Relaxed structures: TaNb2C3

In TaNb2C3, every Nb atom was replaced by Ti, V or Zr. Each began in the structure of TaNb2C3, and the atoms and the lattice relaxed within its symmetry.

TaNb2C3 (P-6m2), relaxed in PBE (CP2K):
{"group": "P-6m2", "cell": {"a": 3.715, "c": 13.313}, "sites": [["C", "1b", 0, 0, 0.5], ["C", "1c", "1/3", "2/3", 0], ["C", "2g", 0, 0, 0.1682], ["C", "2h", "1/3", "2/3", 0.3334], ["Nb", "1a", 0, 0, 0], ["Nb", "1d", "1/3", "2/3", 0.5], ["Nb", "2h", "1/3", "2/3", 0.1668], ["Ta", "2g", 0, 0, 0.334]]}

TaTi2C3 (P-6m2), relaxed in PBEsol (VASP):
{"group": "P-6m2", "cell": {"a": 3.621, "c": 12.892}, "sites": [["C", "1b", 0, 0, 0.5], ["C", "1c", "1/3", "2/3", 0], ["C", "2g", 0, 0, 0.1637], ["C", "2h", "1/3", "2/3", 0.332], ["Ta", "2g", 0, 0, 0.3317], ["Ti", "1a", 0, 0, 0], ["Ti", "1d", "1/3", "2/3", 0.5], ["Ti", "2h", "1/3", "2/3", 0.163]]}

TaTi2C3 (P-6m2), relaxed in PBE (CP2K):
{"group": "P-6m2", "cell": {"a": 3.646, "c": 12.998}, "sites": [["C", "1b", 0, 0, 0.5], ["C", "1c", "1/3", "2/3", 0], ["C", "2g", 0, 0, 0.1645], ["C", "2h", "1/3", "2/3", 0.3322], ["Ta", "2g", 0, 0, 0.3318], ["Ti", "1a", 0, 0, 0], ["Ti", "1d", "1/3", "2/3", 0.5], ["Ti", "2h", "1/3", "2/3", 0.163]]}

TaV2C3 (P-6m2), relaxed in PBE (CP2K):
{"group": "P-6m2", "cell": {"a": 3.565, "c": 12.616}, "sites": [["C", "1b", 0, 0, 0.5], ["C", "1c", "1/3", "2/3", 0], ["C", "2g", 0, 0, 0.16], ["C", "2h", "1/3", "2/3", 0.3305], ["Ta", "2g", 0, 0, 0.3302], ["V", "1a", 0, 0, 0], ["V", "1d", "1/3", "2/3", 0.5], ["V", "2h", "1/3", "2/3", 0.1597]]}

TaZr2C3 (P-6m2), relaxed in PBEsol (VASP):
{"group": "P-6m2", "cell": {"a": 3.794, "c": 13.695}, "sites": [["C", "1b", 0, 0, 0.5], ["C", "1c", "1/3", "2/3", 0], ["C", "2g", 0, 0, 0.1731], ["C", "2h", "1/3", "2/3", 0.3351], ["Ta", "2g", 0, 0, 0.3353], ["Zr", "1a", 0, 0, 0], ["Zr", "1d", "1/3", "2/3", 0.5], ["Zr", "2h", "1/3", "2/3", 0.1698]]}

TaZr2C3 (P-6m2), relaxed in PBE (CP2K):
{"group": "P-6m2", "cell": {"a": 3.828, "c": 13.83}, "sites": [["C", "1b", 0, 0, 0.5], ["C", "1c", "1/3", "2/3", 0], ["C", "2g", 0, 0, 0.1743], ["C", "2h", "1/3", "2/3", 0.3353], ["Ta", "2g", 0, 0, 0.3354], ["Zr", "1a", 0, 0, 0], ["Zr", "1d", "1/3", "2/3", 0.5], ["Zr", "2h", "1/3", "2/3", 0.1702]]}

TaV2C3 (P-6m2), held on the lattice of TaNb2C3, relaxed in PBEsol (VASP):
{"group": "P-6m2", "cell": {"a": 3.685, "c": 13.172}, "sites": [["C", "1b", 0, 0, 0.5], ["C", "1c", "1/3", "2/3", 0], ["C", "2g", 0, 0, 0.1595], ["C", "2h", "1/3", "2/3", 0.3303], ["Ta", "2g", 0, 0, 0.3302], ["V", "1a", 0, 0, 0], ["V", "1d", "1/3", "2/3", 0.5], ["V", "2h", "1/3", "2/3", 0.1573]]}

TaV2C3 (P-6m2), held on the lattice of TaNb2C3, relaxed in PBE (CP2K):
{"group": "P-6m2", "cell": {"a": 3.715, "c": 13.314}, "sites": [["C", "1b", 0, 0, 0.5], ["C", "1c", "1/3", "2/3", 0], ["C", "2g", 0, 0, 0.1601], ["C", "2h", "1/3", "2/3", 0.3304], ["Ta", "2g", 0, 0, 0.3307], ["V", "1a", 0, 0, 0], ["V", "1d", "1/3", "2/3", 0.5], ["V", "2h", "1/3", "2/3", 0.1568]]}
